Relaxed structures: Mn2FePtNi8

Biaxial strain was applied to Mn2FePtNi8 in the (100) plane. Positive strain is tensile. Indices refer to the conventional cell of the ordered crystal (Cm). On the hexagonal axes of the simpler crystal in which Ni and Pt aren't told apart, (100) is of the type {10-10}. The atoms and the rest of the lattice relaxed, so that the only stress is the imposed one.

Mn2FePtNi8 (Cm), -1.6% biaxial strain in the (100) plane, spin-polarized, relaxed in PBEsol:
{"group": "Cm", "cell": {"a": 8.816, "b": 4.95, "c": 6.048, "beta": 90.66}, "sites": [["Fe", "2a", 0.0055, 0, 0.008], ["Mn", "2a", 0.1622, 0.5, 0.3272], ["Mn", "2a", 0.3333, 0, 0.6656], ["Ni", "2a", 0.1662, 0, 0.3335], ["Ni", "2a", 0.4992, 0, 0.9983], ["Ni", "4b", 0.0833, 0.2492, 0.6685], ["Ni", "4b", 0.2485, 0.2465, 0.0054], ["Ni", "4b", 0.4178, 0.2481, 0.3259], ["Pt", "2a", 0.3341, 0.5, 0.6678]]}

Mn2FePtNi8 (Cm), -1.6% biaxial strain in the (100) plane, spin-polarized, relaxed in r2SCAN:
{"group": "Cm", "cell": {"a": 8.897, "b": 5.006, "c": 6.107, "beta": 90.51}, "sites": [["Fe", "2a", 0.0051, 0, 0.0078], ["Mn", "2a", 0.1622, 0.5, 0.3281], ["Mn", "2a", 0.3338, 0, 0.6646], ["Ni", "2a", 0.1655, 0, 0.3327], ["Ni", "2a", 0.4993, 0, 0.9984], ["Ni", "4b", 0.0837, 0.2488, 0.6691], ["Ni", "4b", 0.2483, 0.246, 0.0054], ["Ni", "4b", 0.4177, 0.2487, 0.3252], ["Pt", "2a", 0.3348, 0.5, 0.6691]]}

Mn2FePtNi8 (Cm), -0.8% biaxial strain in the (100) plane, spin-polarized, relaxed in PBEsol:
{"group": "Cm", "cell": {"a": 8.762, "b": 4.991, "c": 6.097, "beta": 90.32}, "sites": [["Fe", "2a", 0.0049, 0, 0.0079], ["Mn", "2a", 0.1625, 0.5, 0.3274], ["Mn", "2a", 0.3335, 0, 0.6656], ["Ni", "2a", 0.1661, 0, 0.333], ["Ni", "2a", 0.4994, 0, 0.9987], ["Ni", "4b", 0.0834, 0.2491, 0.6686], ["Ni", "4b", 0.2487, 0.2464, 0.0052], ["Ni", "4b", 0.4177, 0.2482, 0.326], ["Pt", "2a", 0.334, 0.5, 0.6679]]}

Mn2FePtNi8 (Cm), -0.8% biaxial strain in the (100) plane, spin-polarized, relaxed in r2SCAN:
{"group": "Cm", "cell": {"a": 8.842, "b": 5.047, "c": 6.157, "beta": 90.17}, "sites": [["Fe", "2a", 0.0045, 0, 0.0076], ["Mn", "2a", 0.1625, 0.5, 0.3283], ["Mn", "2a", 0.3339, 0, 0.6646], ["Ni", "2a", 0.1655, 0, 0.3322], ["Ni", "2a", 0.4995, 0, 0.9988], ["Ni", "4b", 0.0837, 0.2487, 0.6692], ["Ni", "4b", 0.2484, 0.246, 0.0053], ["Ni", "4b", 0.4176, 0.2488, 0.3253], ["Pt", "2a", 0.3346, 0.5, 0.6691]]}

Mn2FePtNi8 (Cm), +0.8% biaxial strain in the (100) plane, spin-polarized, relaxed in PBEsol:
{"group": "Cm", "cell": {"a": 8.663, "b": 5.071, "c": 6.196, "beta": 90.35}, "sites": [["Fe", "2a", 0.4962, 0.5, 0.0077], ["Mn", "2a", 0.1662, 0.5, 0.6655], ["Mn", "2a", 0.3369, 0, 0.3278], ["Ni", "2a", 0.0003, 0.5, 0.9994], ["Ni", "2a", 0.334, 0.5, 0.3321], ["Ni", "4b", 0.0826, 0.2516, 0.3261], ["Ni", "4b", 0.2512, 0.2538, 0.0049], ["Ni", "4b", 0.4165, 0.2512, 0.6688], ["Pt", "2a", 0.1661, 0, 0.6679]]}

Mn2FePtNi8 (Cm), +0.8% biaxial strain in the (100) plane, spin-polarized, relaxed in r2SCAN:
{"group": "Cm", "cell": {"a": 8.738, "b": 5.129, "c": 6.256, "beta": 90.54}, "sites": [["Fe", "2a", 0.4965, 0.5, 0.0073], ["Mn", "2a", 0.1658, 0.5, 0.6644], ["Mn", "2a", 0.3369, 0, 0.3288], ["Ni", "2a", 0.0003, 0.5, 0.9995], ["Ni", "2a", 0.3344, 0.5, 0.3313], ["Ni", "4b", 0.0825, 0.2509, 0.3253], ["Ni", "4b", 0.2515, 0.254, 0.0051], ["Ni", "4b", 0.4162, 0.2516, 0.6694], ["Pt", "2a", 0.1656, 0, 0.6691]]}

Mn2FePtNi8 (Cm), +1.6% biaxial strain in the (100) plane, spin-polarized, relaxed in PBEsol:
{"group": "Cm", "cell": {"a": 8.616, "b": 5.111, "c": 6.245, "beta": 90.69}, "sites": [["Fe", "2a", 0.4967, 0.5, 0.0076], ["Mn", "2a", 0.166, 0.5, 0.6655], ["Mn", "2a", 0.3366, 0, 0.3281], ["Ni", "2a", 0.0002, 0.5, 0.9997], ["Ni", "2a", 0.3341, 0.5, 0.3316], ["Ni", "4b", 0.0827, 0.2515, 0.326], ["Ni", "4b", 0.2511, 0.2538, 0.0048], ["Ni", "4b", 0.4164, 0.2514, 0.6689], ["Pt", "2a", 0.1661, 0, 0.668]]}

Mn2FePtNi8 (Cm), +1.6% biaxial strain in the (100) plane, spin-polarized, relaxed in r2SCAN:
{"group": "Cm", "cell": {"a": 8.691, "b": 5.169, "c": 6.306, "beta": 90.89}, "sites": [["Fe", "2a", 0.497, 0.5, 0.0071], ["Mn", "2a", 0.1657, 0.5, 0.6644], ["Mn", "2a", 0.3366, 0, 0.3291], ["Ni", "2a", 0.0002, 0.5, 0.9999], ["Ni", "2a", 0.3343, 0.5, 0.3309], ["Ni", "4b", 0.0826, 0.2508, 0.3252], ["Ni", "4b", 0.2514, 0.254, 0.005], ["Ni", "4b", 0.4162, 0.2518, 0.6695], ["Pt", "2a", 0.1657, 0, 0.6691]]}

Mn2FePtNi8 (Cm), +1.6% biaxial strain in the (100) plane, other dimensions held, spin-polarized, relaxed in PBEsol:
{"group": "Cm", "cell": {"a": 8.711, "b": 5.111, "c": 6.245, "beta": 90.01}, "sites": [["Fe", "2a", 0.4962, 0.5, 0.0078], ["Mn", "2a", 0.1662, 0.5, 0.6655], ["Mn", "2a", 0.3368, 0, 0.3278], ["Ni", "2a", 0.0004, 0.5, 0.9997], ["Ni", "2a", 0.334, 0.5, 0.3314], ["Ni", "4b", 0.0825, 0.2513, 0.3262], ["Ni", "4b", 0.2512, 0.2536, 0.0046], ["Ni", "4b", 0.4165, 0.2513, 0.6689], ["Pt", "2a", 0.1661, 0, 0.6681]]}

Mn2FePtNi8 (Cm), +1.6% biaxial strain in the (100) plane, other dimensions held, spin-polarized, relaxed in r2SCAN:
{"group": "Cm", "cell": {"a": 8.789, "b": 5.169, "c": 6.306, "beta": 90.18}, "sites": [["Fe", "2a", 0.4966, 0.5, 0.0074], ["Mn", "2a", 0.1659, 0.5, 0.6643], ["Mn", "2a", 0.3367, 0, 0.3289], ["Ni", "2a", 0.0004, 0.5, 0.9999], ["Ni", "2a", 0.3343, 0.5, 0.3306], ["Ni", "4b", 0.0825, 0.2506, 0.3255], ["Ni", "4b", 0.2515, 0.2539, 0.0048], ["Ni", "4b", 0.4163, 0.2517, 0.6695], ["Pt", "2a", 0.1656, 0, 0.6694]]}
